Relaxed structures: Ta3NbC3Si

One point defect at a time was put into Ta3NbC3Si: C vacancy (next to 2 Nb and 4 Ta); Si vacancy; Ta vacancy (next to 5 C and 1 Si). The perfect cell has 32 atoms. Its lattice was held, and the atoms relaxed.

Ta3NbC3Si (Immm), relaxed in PBE (VASP):
{"group": "Immm", "cell": {"a": 4.658, "b": 4.697, "c": 9.273}, "sites": [["C", "2a", 0, 0, 0], ["C", "4j", 0, 0.5, 0.2523], ["Nb", "2d", 0, 0.5, 0], ["Si", "2c", 0, 0, 0.5], ["Ta", "2b", 0, 0.5, 0.5], ["Ta", "4i", 0, 0, 0.2319]]}

A neutral C vacancy (next to 2 Nb and 4 Ta) in Ta3NbC3Si (Immm), 32-atom cell, relaxed in r2SCAN (VASP):
{"group": "Fmmm", "cell": {"a": 9.293, "b": 9.37, "c": 18.494}, "sites": [["C", "4b", 0, 0, 0.5], ["C", "8f", 0.25, 0.25, 0.25], ["C", "16m", 0, 0.2489, 0.3735], ["C", "16n", 0.2491, 0, 0.3763], ["Nb", "8d", 0.25, 0, 0.25], ["Nb", "8h", 0, 0.243, 0.5], ["Si", "8e", 0.25, 0.25, 0], ["Si", "8i", 0, 0, 0.2438], ["Ta", "8c", 0, 0.25, 0.25], ["Ta", "8g", 0.2374, 0, 0.5], ["Ta", "8i", 0, 0, 0.1128], ["Ta", "8i", 0, 0, 0.3807], ["Ta", "16j", 0.25, 0.25, 0.1338]]}

A neutral C vacancy (next to 2 Nb and 4 Ta) in Ta3NbC3Si (Immm), 32-atom cell, relaxed in PBE (VASP):
{"group": "Fmmm", "cell": {"a": 9.315, "b": 9.395, "c": 18.545}, "sites": [["C", "4b", 0, 0, 0.5], ["C", "8f", 0.25, 0.25, 0.25], ["C", "16m", 0, 0.249, 0.3739], ["C", "16n", 0.2493, 0, 0.3762], ["Nb", "8d", 0.25, 0, 0.25], ["Nb", "8h", 0, 0.2421, 0.5], ["Si", "8e", 0.25, 0.25, 0], ["Si", "8i", 0, 0, 0.2434], ["Ta", "8c", 0, 0.25, 0.25], ["Ta", "8g", 0.2375, 0, 0.5], ["Ta", "8i", 0, 0, 0.112], ["Ta", "8i", 0, 0, 0.3811], ["Ta", "16j", 0.25, 0.25, 0.1342]]}

A neutral Si vacancy in Ta3NbC3Si (Immm), 32-atom cell, relaxed in r2SCAN (VASP):
{"group": "Fmmm", "cell": {"a": 9.293, "b": 9.37, "c": 18.494}, "sites": [["C", "8e", 0.25, 0.25, 0], ["C", "8i", 0, 0, 0.2528], ["C", "16m", 0, 0.2493, 0.3772], ["C", "16n", 0.249, 0, 0.3749], ["Nb", "8c", 0, 0.25, 0.25], ["Nb", "8g", 0.2335, 0, 0.5], ["Si", "4a", 0, 0, 0], ["Si", "8f", 0.25, 0.25, 0.25], ["Ta", "8d", 0.25, 0, 0.25], ["Ta", "8h", 0, 0.2347, 0.5], ["Ta", "8i", 0, 0, 0.1352], ["Ta", "8i", 0, 0, 0.3694], ["Ta", "16j", 0.25, 0.25, 0.1139]]}

A neutral Si vacancy in Ta3NbC3Si (Immm), 32-atom cell, relaxed in PBE (VASP):
{"group": "Fmmm", "cell": {"a": 9.315, "b": 9.395, "c": 18.545}, "sites": [["C", "8e", 0.25, 0.25, 0], ["C", "8i", 0, 0, 0.2528], ["C", "16m", 0, 0.2492, 0.3771], ["C", "16n", 0.249, 0, 0.3751], ["Nb", "8c", 0, 0.25, 0.25], ["Nb", "8g", 0.2339, 0, 0.5], ["Si", "4a", 0, 0, 0], ["Si", "8f", 0.25, 0.25, 0.25], ["Ta", "8d", 0.25, 0, 0.25], ["Ta", "8h", 0, 0.2349, 0.5], ["Ta", "8i", 0, 0, 0.1355], ["Ta", "8i", 0, 0, 0.3694], ["Ta", "16j", 0.25, 0.25, 0.1139]]}

A neutral Ta vacancy (next to 5 C and 1 Si) in Ta3NbC3Si (Immm), 32-atom cell, relaxed in r2SCAN (VASP):
31
Lattice="4.6851 -4.6467 0 -4.6851 -4.6467 0 0 -4.6467 -9.2472" pbc="T T T"
Ta 0 -9.293 -7.21
Ta 0 -4.647 -7.119
C 0 -11.615 -7.015
C -2.339 -9.293 -6.973
C 2.339 -9.293 -6.973
C 0 -6.972 -7.015
Ta -2.343 -6.97 -6.781
Ta 2.343 -6.97 -6.781
Si 0 -9.293 -4.728
C -2.343 -6.97 -4.677
C 2.343 -6.97 -4.677
Nb 0 -6.799 -4.663
Ta -2.2 -4.647 -4.654
Ta 2.2 -4.647 -4.654
Nb 0 -2.495 -4.663
Ta -2.343 -6.97 -2.563
Ta 2.343 -6.97 -2.563
C 0 -6.956 -2.374
C -2.346 -4.647 -2.42
C 2.346 -4.647 -2.42
C 0 -2.338 -2.374
Si 0 -4.647 -2.315
Ta 0 -9.293 -2.202
C 0 -4.647 -0.334
Si -2.343 -6.97 -0.051
Ta 0 -7.016 -0.12
Si 2.343 -6.97 -0.051
Nb -2.425 -4.647 -0.143
Nb 2.425 -4.647 -0.143
Ta 0 -2.278 -0.12
C 0 -9.293 -0.043

A neutral Ta vacancy (next to 5 C and 1 Si) in Ta3NbC3Si (Immm), 32-atom cell, relaxed in PBE (VASP):
31
Lattice="4.6974 -4.6576 0 -4.6974 -4.6576 0 0 -4.6576 -9.2725" pbc="T T T"
Ta 0 -9.315 -7.244
Ta 0 -4.658 -7.14
C 0 -11.645 -7.035
C -2.348 -9.315 -6.996
C 2.348 -9.315 -6.996
C 0 -6.985 -7.035
Ta -2.349 -6.986 -6.803
Ta 2.349 -6.986 -6.803
Si 0 -9.315 -4.743
C -2.349 -6.986 -4.692
C 2.349 -6.986 -4.692
Nb 0 -6.831 -4.688
Ta -2.214 -4.658 -4.675
Ta 2.214 -4.658 -4.675
Nb 0 -2.484 -4.688
Ta -2.349 -6.986 -2.576
Ta 2.349 -6.986 -2.576
C 0 -6.965 -2.382
C -2.346 -4.658 -2.422
C 2.346 -4.658 -2.422
C 0 -2.35 -2.382
Si 0 -4.658 -2.304
Ta 0 -9.315 -2.205
C 0 -4.658 -0.304
Si -2.349 -6.986 -0.054
Ta 0 -7.031 -0.114
Si 2.349 -6.986 -0.054
Nb -2.427 -4.658 -0.129
Nb 2.427 -4.658 -0.129
Ta 0 -2.285 -0.114
C 0 -9.315 -0.042
